Relaxed structures: CdTe

The crystal structure of CdTe was changed from zinc blende to rocksalt or NiAs type. The composition was held, and the atoms and the lattice relaxed within each structure's symmetry.

CdTe (F-43m), relaxed in AM05 (VASP):
{"group": "F-43m", "cell": {"a": 6.521}, "sites": [["Cd", "4a", 0, 0, 0], ["Te", "4c", 0.25, 0.25, 0.25]]}

CdTe (F-43m), relaxed in LAK (VASP):
{"group": "F-43m", "cell": {"a": 6.698}, "sites": [["Cd", "4a", 0, 0, 0], ["Te", "4c", 0.25, 0.25, 0.25]]}

CdTe (P63/mmc), unstable to distortion according to a learned potential, relaxed in PBEsol (GPAW):
{"group": "P6_3/mmc", "cell": {"a": 4.229, "c": 7.008}, "sites": [["Cd", "2a", 0, 0, 0], ["Te", "2c", "1/3", "2/3", 0.25]]}

CdTe (P63/mmc), unstable to distortion according to a learned potential, relaxed in AM05 (VASP):
{"group": "P6_3/mmc", "cell": {"a": 4.26, "c": 7.019}, "sites": [["Cd", "2a", 0, 0, 0], ["Te", "2c", "1/3", "2/3", 0.25]]}

CdTe (P63/mmc), unstable to distortion according to a learned potential, relaxed in LAK (VASP):
{"group": "P6_3/mmc", "cell": {"a": 4.424, "c": 7.214}, "sites": [["Cd", "2a", 0, 0, 0], ["Te", "2c", "1/3", "2/3", 0.25]]}
